Magnetic moments of SbNi3F12 (Im-3m)

The starting structure is that of Cu3AsF12 (Im-3m), with Cu replaced by Ni, and As replaced by Sb.

VASP relaxed the atoms and the lattice in PBE+U, with PBE PAW potentials (F, Ni_pv, Sb), a 520 eV cutoff, Gaussian smearing of 0.05 eV, U = 6.2 eV on Ni d and 4×4×4 k-points along the computed cell's own vectors. r2SCAN was run once at that geometry, with no U, from the same starting spins. The spins are collinear and spin–orbit coupling is left out, so no moment has an orbital part. An atom's moment is the part within a sphere round it, so the atoms' moments needn't add up to the cell's. In a test, such moments on V to Ni lay typically 0.2 to 0.4 μB from measured ordered moments. In a test, a search of spin orders like the one below ended with antiparallel spins for three in four known antiferromagnets, and with parallel ones for seven in eight ferromagnets.

Computing times, on virtual CPUs of a shared server
Method | k-points | Work | Runs | Total CPU time
PBE+U (VASP) | 4×4×4 | 1 cell of 16 atoms, relaxed | 8 | 5.2 h
r2SCAN (VASP) | 4×4×4 | 1 cell of 16 atoms, fixed geometry | 1 | 27 min
A total includes any relaxation, mostly from another method's geometry, and further runs for band edges, spin states, other properties or references, whose cells and meshes can differ.

A machine-learned potential finds that the relaxed structure, once disturbed, distorts and gains about 31 meV per atom or more. In a metal, r2SCAN tends to overstate moments. The PBE+U formation energy is against the pure elements, each relaxed by the same method but with no U on Ni. It includes the fitted corrections of Wang et al. (2021) that the Materials Project uses: −0.462 eV for each F and −2.541 eV for each Ni. In a test on known compounds, such values lay typically 0.05 eV per atom from measured enthalpies, and over 0.18 in one case of ten. It doesn't show whether the crystal is stable against other compounds.

The crystal is cubic, Im-3m (No. 229), with a = 7.856 Å. These and the sites are of the conventional cell, and the computed one has 16 atoms.

Element | Site | Position | Spin moment in PBE+U (μB) | Spin moment in r2SCAN (μB)
F | 12d | 0, 1/4, 1/2 | −0.06 | 0.00
F | 12e | 0, 0, 0.2411 | 0.01 | 0.02
Ni | 6b | 0, 0, 1/2 | 1.73 | 1.58
Sb | 2a | 0, 0, 0 | 0.04 | 0.05

Net spin moment of the 16-atom cell: PBE+U gives 5.00 μB, r2SCAN gives 5.00 μB
Formation energy: PBE+U gives −2.272 eV/atom
Volume: PBE+U gives 15.15 Å³ per atom

In PBE+U the state given has parallel spins, and no gap or one of under 0.1 eV. Its spins started with sizes of 1 μB on Ni. The crystal was first relaxed from a start with parallel spins, and one other pattern of signs was then tried at that geometry. The first state is the one given. The other had antiparallel spins that don't cancel, with a net moment of 1.00 μB for this cell, and lay 62 meV per atom of Ni above it. An order that wasn't tried may lie lower. The relaxation kept the symmetry of the atoms and their starting spins. Any distortions of under 0.02 Å were then averaged out.